Relaxed structures: Ag12CuAu

A uniaxial stress strained Ag12CuAu along [100]. Positive strain is tensile. Indices refer to the conventional cell of the ordered crystal (Cmmm). On the tetragonal axes of the simpler crystal in which Au and Cu aren't told apart, [100] is of the type <110>. The atoms and the rest of the lattice relaxed, so that the only stress is the imposed one.

Ag12CuAu (Cmmm), -1% uniaxial strain along [100], relaxed in r2SCAN (VASP):
{"group": "Cmmm", "cell": {"a": 4.029, "b": 28.683, "c": 4.094}, "sites": [["Ag", "4i", 0, 0.1412, 0], ["Ag", "4i", 0, 0.2862, 0], ["Ag", "4i", 0, 0.4312, 0], ["Ag", "4j", 0, 0.0684, 0.5], ["Ag", "4j", 0, 0.2137, 0.5], ["Ag", "4j", 0, 0.3587, 0.5], ["Au", "2a", 0, 0, 0], ["Cu", "2c", 0, 0.5, 0.5]]}

Ag12CuAu (Cmmm), -1% uniaxial strain along [100], relaxed in PBEsol (VASP):
{"group": "Cmmm", "cell": {"a": 3.979, "b": 28.327, "c": 4.037}, "sites": [["Ag", "4i", 0, 0.1413, 0], ["Ag", "4i", 0, 0.2861, 0], ["Ag", "4i", 0, 0.431, 0], ["Ag", "4j", 0, 0.0687, 0.5], ["Ag", "4j", 0, 0.2138, 0.5], ["Ag", "4j", 0, 0.3585, 0.5], ["Au", "2a", 0, 0, 0], ["Cu", "2c", 0, 0.5, 0.5]]}

Ag12CuAu (Cmmm), -0.5% uniaxial strain along [100], relaxed in r2SCAN (VASP):
{"group": "Cmmm", "cell": {"a": 4.05, "b": 28.629, "c": 4.084}, "sites": [["Ag", "4i", 0, 0.1412, 0], ["Ag", "4i", 0, 0.2862, 0], ["Ag", "4i", 0, 0.4313, 0], ["Ag", "4j", 0, 0.0684, 0.5], ["Ag", "4j", 0, 0.2137, 0.5], ["Ag", "4j", 0, 0.3587, 0.5], ["Au", "2a", 0, 0, 0], ["Cu", "2c", 0, 0.5, 0.5]]}

Ag12CuAu (Cmmm), -0.5% uniaxial strain along [100], relaxed in PBEsol (VASP):
{"group": "Cmmm", "cell": {"a": 3.999, "b": 28.273, "c": 4.028}, "sites": [["Ag", "4i", 0, 0.1413, 0], ["Ag", "4i", 0, 0.2861, 0], ["Ag", "4i", 0, 0.4311, 0], ["Ag", "4j", 0, 0.0687, 0.5], ["Ag", "4j", 0, 0.2138, 0.5], ["Ag", "4j", 0, 0.3585, 0.5], ["Au", "2a", 0, 0, 0], ["Cu", "2c", 0, 0.5, 0.5]]}

Ag12CuAu (Cmmm), +0.5% uniaxial strain along [100], relaxed in r2SCAN (VASP):
{"group": "Cmmm", "cell": {"a": 4.09, "b": 28.497, "c": 4.07}, "sites": [["Ag", "4i", 0, 0.1411, 0], ["Ag", "4i", 0, 0.2862, 0], ["Ag", "4i", 0, 0.4315, 0], ["Ag", "4j", 0, 0.0686, 0.5], ["Ag", "4j", 0, 0.2137, 0.5], ["Ag", "4j", 0, 0.3587, 0.5], ["Au", "2a", 0, 0, 0], ["Cu", "2c", 0, 0.5, 0.5]]}

Ag12CuAu (Cmmm), +0.5% uniaxial strain along [100], relaxed in PBEsol (VASP):
{"group": "Cmmm", "cell": {"a": 4.04, "b": 28.146, "c": 4.014}, "sites": [["Ag", "4i", 0, 0.1413, 0], ["Ag", "4i", 0, 0.2861, 0], ["Ag", "4i", 0, 0.4313, 0], ["Ag", "4j", 0, 0.0689, 0.5], ["Ag", "4j", 0, 0.2138, 0.5], ["Ag", "4j", 0, 0.3585, 0.5], ["Au", "2a", 0, 0, 0], ["Cu", "2c", 0, 0.5, 0.5]]}

Ag12CuAu (Cmmm), +1% uniaxial strain along [100], relaxed in r2SCAN (VASP):
{"group": "Cmmm", "cell": {"a": 4.111, "b": 28.417, "c": 4.064}, "sites": [["Ag", "4i", 0, 0.1411, 0], ["Ag", "4i", 0, 0.2862, 0], ["Ag", "4i", 0, 0.4317, 0], ["Ag", "4j", 0, 0.0686, 0.5], ["Ag", "4j", 0, 0.2137, 0.5], ["Ag", "4j", 0, 0.3587, 0.5], ["Au", "2a", 0, 0, 0], ["Cu", "2c", 0, 0.5, 0.5]]}

Ag12CuAu (Cmmm), +1% uniaxial strain along [100], relaxed in PBEsol (VASP):
{"group": "Cmmm", "cell": {"a": 4.06, "b": 28.07, "c": 4.009}, "sites": [["Ag", "4i", 0, 0.1413, 0], ["Ag", "4i", 0, 0.2861, 0], ["Ag", "4i", 0, 0.4314, 0], ["Ag", "4j", 0, 0.0689, 0.5], ["Ag", "4j", 0, 0.2137, 0.5], ["Ag", "4j", 0, 0.3585, 0.5], ["Au", "2a", 0, 0, 0], ["Cu", "2c", 0, 0.5, 0.5]]}

Ag12CuAu (Cmmm), +1% uniaxial strain along [100], other dimensions held, relaxed in r2SCAN (VASP):
{"group": "Cmmm", "cell": {"a": 4.111, "b": 28.562, "c": 4.077}, "sites": [["Ag", "4i", 0, 0.1411, 0], ["Ag", "4i", 0, 0.2862, 0], ["Ag", "4i", 0, 0.4317, 0], ["Ag", "4j", 0, 0.0685, 0.5], ["Ag", "4j", 0, 0.2137, 0.5], ["Ag", "4j", 0, 0.3588, 0.5], ["Au", "2a", 0, 0, 0], ["Cu", "2c", 0, 0.5, 0.5]]}

Ag12CuAu (Cmmm), +1% uniaxial strain along [100], other dimensions held, relaxed in PBEsol (VASP):
{"group": "Cmmm", "cell": {"a": 4.06, "b": 28.211, "c": 4.021}, "sites": [["Ag", "4i", 0, 0.1413, 0], ["Ag", "4i", 0, 0.2862, 0], ["Ag", "4i", 0, 0.4314, 0], ["Ag", "4j", 0, 0.0688, 0.5], ["Ag", "4j", 0, 0.2137, 0.5], ["Ag", "4j", 0, 0.3585, 0.5], ["Au", "2a", 0, 0, 0], ["Cu", "2c", 0, 0.5, 0.5]]}
